Relaxed structures: Y2Sc3In3N8

One point defect at a time was put into Y2Sc3In3N8: Y-on-In antisite (site 1 of 3); Y-on-In antisite (site 3 of 3). The perfect cell has 32 atoms. Its lattice was held, and the atoms relaxed.

Y2Sc3In3N8 (P-4m2), relaxed in HSE06:
{"group": "P-4m2", "cell": {"a": 4.663, "c": 9.28}, "sites": [["In", "1a", 0, 0, 0], ["In", "1c", 0.5, 0.5, 0.5], ["In", "1d", 0, 0, 0.5], ["N", "2e", 0, 0, 0.2509], ["N", "2f", 0.5, 0.5, 0.2396], ["N", "2g", 0, 0.5, 0.0084], ["N", "2g", 0, 0.5, 0.4895], ["Sc", "1b", 0.5, 0.5, 0], ["Sc", "2g", 0, 0.5, 0.2454], ["Y", "2g", 0, 0.5, 0.7488]]}

Y2Sc3In3N8 (P-4m2), relaxed in PBEsol:
{"group": "P-4m2", "cell": {"a": 4.649, "c": 9.282}, "sites": [["In", "1a", 0, 0, 0], ["In", "1c", 0.5, 0.5, 0.5], ["In", "1d", 0, 0, 0.5], ["N", "2e", 0, 0, 0.2508], ["N", "2f", 0.5, 0.5, 0.2377], ["N", "2g", 0, 0.5, 0.0081], ["N", "2g", 0, 0.5, 0.4891], ["Sc", "1b", 0.5, 0.5, 0], ["Sc", "2g", 0, 0.5, 0.2438], ["Y", "2g", 0, 0.5, 0.7485]]}

Y2Sc3In3N8 (P-4m2), relaxed in r2SCAN+D3(BJ)-ATM:
{"group": "P-4m2", "cell": {"a": 4.664, "c": 9.295}, "sites": [["In", "1a", 0, 0, 0], ["In", "1c", 0.5, 0.5, 0.5], ["In", "1d", 0, 0, 0.5], ["N", "2e", 0, 0, 0.2508], ["N", "2f", 0.5, 0.5, 0.2392], ["N", "2g", 0, 0.5, 0.0083], ["N", "2g", 0, 0.5, 0.4894], ["Sc", "1b", 0.5, 0.5, 0], ["Sc", "2g", 0, 0.5, 0.2448], ["Y", "2g", 0, 0.5, 0.7487]]}

A neutral Y-on-In antisite (site 1 of 3) in Y2Sc3In3N8 (P-4m2), 32-atom cell, relaxed in HSE06:
{"group": "I-42m", "cell": {"a": 6.595, "c": 18.56}, "sites": [["In", "2b", 0, 0, 0.5], ["In", "4d", 0, 0.5, 0.25], ["In", "4e", 0, 0, 0.2485], ["N", "4e", 0, 0, 0.1258], ["N", "4e", 0, 0, 0.3733], ["N", "8h", 0, 0.5, 0.1204], ["N", "8i", 0.2493, 0.2493, 0.4958], ["N", "8i", 0.2494, 0.2494, 0.2554], ["Sc", "4c", 0, 0.5, 0], ["Sc", "8i", 0.2479, 0.2479, 0.3765], ["Y", "2a", 0, 0, 0], ["Y", "8i", 0.2484, 0.2484, 0.6272]]}

A neutral Y-on-In antisite (site 1 of 3) in Y2Sc3In3N8 (P-4m2), 32-atom cell, relaxed in PBEsol:
{"group": "I-42m", "cell": {"a": 6.574, "c": 18.564}, "sites": [["In", "2b", 0, 0, 0.5], ["In", "4d", 0, 0.5, 0.25], ["In", "4e", 0, 0, 0.2484], ["N", "4e", 0, 0, 0.1251], ["N", "4e", 0, 0, 0.3736], ["N", "8h", 0, 0.5, 0.1194], ["N", "8i", 0.2493, 0.2493, 0.2556], ["N", "8i", 0.2498, 0.2498, 0.9959], ["Sc", "4c", 0, 0.5, 0], ["Sc", "8i", 0.2479, 0.2479, 0.3775], ["Y", "2a", 0, 0, 0], ["Y", "8i", 0.2486, 0.2486, 0.6274]]}

A neutral Y-on-In antisite (site 1 of 3) in Y2Sc3In3N8 (P-4m2), 32-atom cell, relaxed in r2SCAN:
{"group": "I-42m", "cell": {"a": 6.612, "c": 18.635}, "sites": [["In", "2b", 0, 0, 0.5], ["In", "4d", 0, 0.5, 0.25], ["In", "4e", 0, 0, 0.2486], ["N", "4e", 0, 0, 0.1257], ["N", "4e", 0, 0, 0.3734], ["N", "8h", 0, 0.5, 0.1201], ["N", "8i", 0.2494, 0.2494, 0.2555], ["N", "8i", 0.2494, 0.2494, 0.4958], ["Sc", "4c", 0, 0.5, 0], ["Sc", "8i", 0.2479, 0.2479, 0.3768], ["Y", "2a", 0, 0, 0], ["Y", "8i", 0.2485, 0.2485, 0.6272]]}

A neutral Y-on-In antisite (site 1 of 3) in Y2Sc3In3N8 (P-4m2), 32-atom cell, relaxed in r2SCAN+D3(BJ)-ATM:
{"group": "I-42m", "cell": {"a": 6.596, "c": 18.59}, "sites": [["In", "2b", 0, 0, 0.5], ["In", "4d", 0, 0.5, 0.25], ["In", "4e", 0, 0, 0.2486], ["N", "4e", 0, 0, 0.1257], ["N", "4e", 0, 0, 0.3734], ["N", "8h", 0, 0.5, 0.1201], ["N", "8i", 0.2494, 0.2494, 0.4958], ["N", "8i", 0.2494, 0.2494, 0.2555], ["Sc", "4c", 0, 0.5, 0], ["Sc", "8i", 0.2479, 0.2479, 0.3768], ["Y", "2a", 0, 0, 0], ["Y", "8i", 0.2485, 0.2485, 0.6272]]}

A neutral Y-on-In antisite (site 3 of 3) in Y2Sc3In3N8 (P-4m2), 32-atom cell, relaxed in HSE06:
{"group": "I-42m", "cell": {"a": 6.595, "c": 18.56}, "sites": [["In", "2b", 0, 0, 0.5], ["In", "4c", 0, 0.5, 0], ["In", "4e", 0, 0, 0.2485], ["N", "4e", 0, 0, 0.1247], ["N", "4e", 0, 0, 0.3734], ["N", "8h", 0, 0.5, 0.1307], ["N", "8i", 0.2465, 0.2465, 0.505], ["N", "8i", 0.2497, 0.2497, 0.7457], ["Sc", "4d", 0, 0.5, 0.25], ["Sc", "8i", 0.2483, 0.2483, 0.628], ["Y", "2a", 0, 0, 0], ["Y", "8i", 0.2476, 0.2476, 0.3738]]}

A neutral Y-on-In antisite (site 3 of 3) in Y2Sc3In3N8 (P-4m2), 32-atom cell, relaxed in PBEsol:
{"group": "I-42m", "cell": {"a": 6.574, "c": 18.564}, "sites": [["In", "2b", 0, 0, 0.5], ["In", "4c", 0, 0.5, 0], ["In", "4e", 0, 0, 0.2485], ["N", "4e", 0, 0, 0.1241], ["N", "4e", 0, 0, 0.3735], ["N", "8h", 0, 0.5, 0.1316], ["N", "8i", 0.2469, 0.2469, 0.505], ["N", "8i", 0.2496, 0.2496, 0.7458], ["Sc", "4d", 0, 0.5, 0.25], ["Sc", "8i", 0.2486, 0.2486, 0.6285], ["Y", "2a", 0, 0, 0], ["Y", "8i", 0.2475, 0.2475, 0.3738]]}

A neutral Y-on-In antisite (site 3 of 3) in Y2Sc3In3N8 (P-4m2), 32-atom cell, relaxed in r2SCAN:
{"group": "I-42m", "cell": {"a": 6.612, "c": 18.635}, "sites": [["In", "2b", 0, 0, 0.5], ["In", "4c", 0, 0.5, 0], ["In", "4e", 0, 0, 0.2486], ["N", "4e", 0, 0, 0.1247], ["N", "4e", 0, 0, 0.3733], ["N", "8h", 0, 0.5, 0.1309], ["N", "8i", 0.2464, 0.2464, 0.505], ["N", "8i", 0.2497, 0.2497, 0.7457], ["Sc", "4d", 0, 0.5, 0.25], ["Sc", "8i", 0.2484, 0.2484, 0.6282], ["Y", "2a", 0, 0, 0], ["Y", "8i", 0.2476, 0.2476, 0.3738]]}

A neutral Y-on-In antisite (site 3 of 3) in Y2Sc3In3N8 (P-4m2), 32-atom cell, relaxed in r2SCAN+D3(BJ)-ATM:
{"group": "I-42m", "cell": {"a": 6.596, "c": 18.59}, "sites": [["In", "2b", 0, 0, 0.5], ["In", "4c", 0, 0.5, 0], ["In", "4e", 0, 0, 0.2486], ["N", "4e", 0, 0, 0.1247], ["N", "4e", 0, 0, 0.3734], ["N", "8h", 0, 0.5, 0.1309], ["N", "8i", 0.2464, 0.2464, 0.505], ["N", "8i", 0.2497, 0.2497, 0.7457], ["Sc", "4d", 0, 0.5, 0.25], ["Sc", "8i", 0.2484, 0.2484, 0.6282], ["Y", "2a", 0, 0, 0], ["Y", "8i", 0.2476, 0.2476, 0.3738]]}
